Relaxed structures: Co2NiSi6

Films of Co2NiSi6 with (100) faces were cut to different thicknesses. Each has the bulk's composition, and bare surfaces. Indices refer to the conventional cell of the ordered crystal (Immm). On the cubic axes of the simpler crystal in which Co and Ni aren't told apart, (100) is of the type {110}. The in-plane lattice was held at the bulk's, and all atoms relaxed.

Co2NiSi6 (Immm), relaxed in PBE (GPAW):
{"group": "Immm", "cell": {"a": 3.801, "b": 5.394, "c": 11.418}, "sites": [["Co", "4i", 0, 0, 0.1662], ["Ni", "2c", 0, 0, 0.5], ["Si", "4g", 0, 0.2467, 0], ["Si", "8l", 0, 0.2517, 0.3314]]}

The (100) surface of Co2NiSi6 (Immm), 3.8 Å film, relaxed in PBE (GPAW):
18
Lattice="11.4183 0 0 0 5.3937 0 0 0 14.8966" pbc="T T F"
Ni 0 2.697 6.383
Co 3.806 2.697 6.431
Co 7.612 2.697 6.431
Si 1.927 1.282 6.564
Si 5.709 1.297 6.586
Si 9.491 1.282 6.564
Si 1.927 4.112 6.564
Si 5.709 4.097 6.586
Si 9.491 4.112 6.564
Si 0 1.4 8.311
Si 3.782 1.415 8.332
Si 7.636 1.415 8.332
Si 0 3.994 8.311
Si 3.782 3.979 8.332
Si 7.636 3.979 8.332
Co 1.903 0 8.466
Ni 5.709 0 8.513
Co 9.515 0 8.466

The (100) surface of Co2NiSi6 (Immm), 5.7 Å film, relaxed in PBE (GPAW):
27
Lattice="11.4183 0 0 0 5.3937 0 0 0 16.7932" pbc="T T F"
Si 1.907 1.288 6.483
Si 9.512 1.288 6.483
Si 5.709 1.404 6.537
Ni 0 2.697 6.486
Co 3.769 2.697 6.515
Co 7.649 2.697 6.515
Si 5.709 3.99 6.537
Si 1.907 4.105 6.483
Si 9.512 4.105 6.483
Co 1.89 0 8.397
Ni 5.709 0 8.397
Co 9.529 0 8.397
Si 0 1.339 8.397
Si 3.758 1.372 8.397
Si 7.66 1.372 8.397
Si 3.758 4.022 8.397
Si 7.66 4.022 8.397
Si 0 4.054 8.397
Si 1.907 1.288 10.31
Si 9.512 1.288 10.31
Si 5.709 1.404 10.256
Ni 0 2.697 10.307
Co 3.769 2.697 10.278
Co 7.649 2.697 10.278
Si 5.709 3.99 10.256
Si 1.907 4.105 10.31
Si 9.512 4.105 10.31

The (100) surface of Co2NiSi6 (Immm), 7.6 Å film, relaxed in PBE (GPAW):
36
Lattice="11.4183 0 0 0 5.3937 0 0 0 18.6897" pbc="T T F"
Ni 0 2.697 6.408
Si 1.931 1.272 6.478
Si 5.709 1.284 6.493
Si 9.488 1.272 6.478
Co 3.802 2.697 6.457
Co 7.617 2.697 6.457
Si 1.931 4.122 6.478
Si 5.709 4.11 6.493
Si 9.488 4.122 6.478
Si 0 1.336 8.309
Si 3.784 1.374 8.336
Si 7.635 1.374 8.336
Si 3.784 4.019 8.336
Si 7.635 4.019 8.336
Si 0 4.058 8.309
Co 1.898 0 8.455
Ni 5.709 0 8.496
Co 9.52 0 8.455
Ni 0 2.697 10.193
Co 3.811 2.697 10.235
Co 7.607 2.697 10.235
Si 1.926 1.322 10.354
Si 9.493 1.322 10.354
Si 5.709 1.361 10.38
Si 5.709 4.033 10.38
Si 1.926 4.071 10.354
Si 9.493 4.071 10.354
Co 1.908 0 12.232
Co 9.511 0 12.232
Si 0 1.413 12.197
Si 3.779 1.425 12.211
Si 7.64 1.425 12.211
Si 0 3.981 12.197
Si 3.779 3.968 12.211
Si 7.64 3.968 12.211
Ni 5.709 0 12.282
